Relaxed structures: VPd3

A uniaxial stress strained VPd3 along [111]. Positive strain is tensile. The atoms and the rest of the lattice relaxed, so that the only stress is the imposed one.

VPd3 (Pm-3m), +0.75% uniaxial strain along [111], spin-polarized, not the ground state, relaxed in r2SCAN:
{"group": "R-3m", "cell": {"a": 5.473, "c": 6.765}, "sites": [["Pd", "9e", 0, 0.5, 0], ["V", "3a", 0, 0, 0]]}

VPd3 (Pm-3m), +0.75% uniaxial strain along [111], spin-polarized, not the ground state, relaxed in PBEsol:
{"group": "R-3m", "cell": {"a": 5.417, "c": 6.697}, "sites": [["Pd", "9e", 0, 0.5, 0], ["V", "3a", 0, 0, 0]]}

VPd3 (Pm-3m), +0.75% uniaxial strain along [111], spin-polarized, not the ground state, relaxed in HSE06 (doubtful):
{"group": "R-3m", "cell": {"a": 5.521, "c": 6.824}, "sites": [["Pd", "9e", 0, 0.5, 0], ["V", "3a", 0, 0, 0]]}

VPd3 (Pm-3m), +0.75% uniaxial strain along [111], spin-polarized, not the ground state, relaxed in HISS (doubtful):
{"group": "R-3m", "cell": {"a": 5.58, "c": 6.897}, "sites": [["Pd", "9e", 0, 0.5, 0], ["V", "3a", 0, 0, 0]]}

VPd3 (Pm-3m), +1.5% uniaxial strain along [111], spin-polarized, not the ground state, relaxed in r2SCAN:
{"group": "R-3m", "cell": {"a": 5.465, "c": 6.816}, "sites": [["Pd", "9e", 0, 0.5, 0], ["V", "3a", 0, 0, 0]]}

VPd3 (Pm-3m), +1.5% uniaxial strain along [111], spin-polarized, not the ground state, relaxed in PBEsol:
{"group": "R-3m", "cell": {"a": 5.408, "c": 6.747}, "sites": [["Pd", "9e", 0, 0.5, 0], ["V", "3a", 0, 0, 0]]}

VPd3 (Pm-3m), +1.5% uniaxial strain along [111], spin-polarized, not the ground state, relaxed in HSE06 (doubtful):
{"group": "R-3m", "cell": {"a": 5.511, "c": 6.875}, "sites": [["Pd", "9e", 0, 0.5, 0], ["V", "3a", 0, 0, 0]]}

VPd3 (Pm-3m), +1.5% uniaxial strain along [111], spin-polarized, not the ground state, relaxed in HISS (doubtful):
{"group": "R-3m", "cell": {"a": 5.57, "c": 6.949}, "sites": [["Pd", "9e", 0, 0.5, 0], ["V", "3a", 0, 0, 0]]}

VPd3 (Pm-3m), +2.25% uniaxial strain along [111], spin-polarized, not the ground state, relaxed in r2SCAN:
{"group": "R-3m", "cell": {"a": 5.458, "c": 6.866}, "sites": [["Pd", "9e", 0, 0.5, 0], ["V", "3a", 0, 0, 0]]}

VPd3 (Pm-3m), +2.25% uniaxial strain along [111], spin-polarized, not the ground state, relaxed in PBEsol:
{"group": "R-3m", "cell": {"a": 5.399, "c": 6.797}, "sites": [["Pd", "9e", 0, 0.5, 0], ["V", "3a", 0, 0, 0]]}

VPd3 (Pm-3m), +2.25% uniaxial strain along [111], spin-polarized, not the ground state, relaxed in HSE06 (doubtful):
{"group": "R-3m", "cell": {"a": 5.503, "c": 6.926}, "sites": [["Pd", "9e", 0, 0.5, 0], ["V", "3a", 0, 0, 0]]}

VPd3 (Pm-3m), +2.25% uniaxial strain along [111], spin-polarized, not the ground state, relaxed in HISS (doubtful):
{"group": "R-3m", "cell": {"a": 5.553, "c": 7.0}, "sites": [["Pd", "9e", 0, 0.5, 0], ["V", "3a", 0, 0, 0]]}

VPd3 (Pm-3m), +2.25% uniaxial strain along [111], other dimensions held, spin-polarized, not the ground state, relaxed in r2SCAN:
{"group": "R-3m", "cell": {"a": 5.483, "c": 6.866}, "sites": [["Pd", "9e", 0, 0.5, 0], ["V", "3a", 0, 0, 0]]}

VPd3 (Pm-3m), +2.25% uniaxial strain along [111], other dimensions held, spin-polarized, not the ground state, relaxed in PBEsol:
{"group": "R-3m", "cell": {"a": 5.427, "c": 6.797}, "sites": [["Pd", "9e", 0, 0.5, 0], ["V", "3a", 0, 0, 0]]}

VPd3 (Pm-3m), +2.25% uniaxial strain along [111], other dimensions held, spin-polarized, not the ground state, relaxed in HSE06 (doubtful):
{"group": "R-3m", "cell": {"a": 5.531, "c": 6.926}, "sites": [["Pd", "9e", 0, 0.5, 0], ["V", "3a", 0, 0, 0]]}

VPd3 (Pm-3m), +2.25% uniaxial strain along [111], other dimensions held, spin-polarized, not the ground state, relaxed in HISS (doubtful):
{"group": "R-3m", "cell": {"a": 5.59, "c": 7.0}, "sites": [["Pd", "9e", 0, 0.5, 0], ["V", "3a", 0, 0, 0]]}
